Relaxed structures: ScCuS2

In ScCuS2, every Sc atom was replaced by Ga, As, In or Lu. Each began in the structure of ScCuS2, and the atoms and the lattice relaxed within its symmetry.

ScCuS2 (P3m1), relaxed in SCAN (GPAW):
{"group": "P3m1", "cell": {"a": 3.731, "c": 5.987}, "sites": [["Cu", "1b", "1/3", "2/3", 0.401], ["S", "1b", "1/3", "2/3", 0.7782], ["S", "1c", "2/3", "1/3", 0.2611], ["Sc", "1a", 0, 0, 0.0024]]}

ScCuS2 (P3m1), relaxed in WC (SIESTA):
{"group": "P3m1", "cell": {"a": 3.709, "c": 5.94}, "sites": [["Cu", "1b", "1/3", "2/3", 0.3986], ["S", "1b", "1/3", "2/3", 0.7786], ["S", "1c", "2/3", "1/3", 0.2625], ["Sc", "1a", 0, 0, 0.0031]]}

GaCuS2 (P3m1), unstable to distortion according to a learned potential, relaxed in WC (SIESTA):
{"group": "P3m1", "cell": {"a": 3.546, "c": 6.213}, "sites": [["Cu", "1b", "1/3", "2/3", 0.431], ["Ga", "1a", 0, 0, 0.9854], ["S", "1b", "1/3", "2/3", 0.785], ["S", "1c", "2/3", "1/3", 0.2414]]}

AsCuS2 (P3m1), unstable to distortion according to a learned potential, relaxed in PBE (ABINIT):
{"group": "P3m1", "cell": {"a": 3.734, "c": 6.163}, "sites": [["As", "1a", 0, 0, 0.99], ["Cu", "1b", "1/3", "2/3", 0.4121], ["S", "1b", "1/3", "2/3", 0.7772], ["S", "1c", "2/3", "1/3", 0.2635]]}

AsCuS2 (P3m1), unstable to distortion according to a learned potential, relaxed in SCAN (GPAW):
{"group": "P3m1", "cell": {"a": 3.693, "c": 6.127}, "sites": [["As", "1a", 0, 0, 0.991], ["Cu", "1b", "1/3", "2/3", 0.4139], ["S", "1b", "1/3", "2/3", 0.7765], ["S", "1c", "2/3", "1/3", 0.2614]]}

AsCuS2 (P3m1), unstable to distortion according to a learned potential, relaxed in WC (SIESTA):
{"group": "P3m1", "cell": {"a": 3.698, "c": 6.115}, "sites": [["As", "1a", 0, 0, 0.9915], ["Cu", "1b", "1/3", "2/3", 0.4106], ["S", "1b", "1/3", "2/3", 0.7749], ["S", "1c", "2/3", "1/3", 0.2658]]}

InCuS2 (P3m1), unstable to distortion according to a learned potential, relaxed in WC (SIESTA):
{"group": "P3m1", "cell": {"a": 3.778, "c": 6.225}, "sites": [["Cu", "1b", "1/3", "2/3", 0.4157], ["In", "1a", 0, 0, 0.9892], ["S", "1b", "1/3", "2/3", 0.7714], ["S", "1c", "2/3", "1/3", 0.2665]]}

LuCuS2 (P3m1), relaxed in WC (SIESTA):
{"group": "P3m1", "cell": {"a": 3.815, "c": 5.997}, "sites": [["Cu", "1b", "1/3", "2/3", 0.3931], ["Lu", "1a", 0, 0, 0.0041], ["S", "1b", "1/3", "2/3", 0.7725], ["S", "1c", "2/3", "1/3", 0.273]]}

InCuS2 (P3m1), held on the lattice of ScCuS2, relaxed in PBEsol (VASP):
{"group": "P3m1", "cell": {"a": 3.702, "c": 5.917}, "sites": [["Cu", "1b", "1/3", "2/3", 0.4088], ["In", "1a", 0, 0, 0.992], ["S", "1b", "1/3", "2/3", 0.7717], ["S", "1c", "2/3", "1/3", 0.2704]]}

InCuS2 (P3m1), held on the lattice of ScCuS2, relaxed in WC (SIESTA):
{"group": "P3m1", "cell": {"a": 3.709, "c": 5.94}, "sites": [["Cu", "1b", "1/3", "2/3", 0.4075], ["In", "1a", 0, 0, 0.9919], ["S", "1b", "1/3", "2/3", 0.771], ["S", "1c", "2/3", "1/3", 0.2724]]}
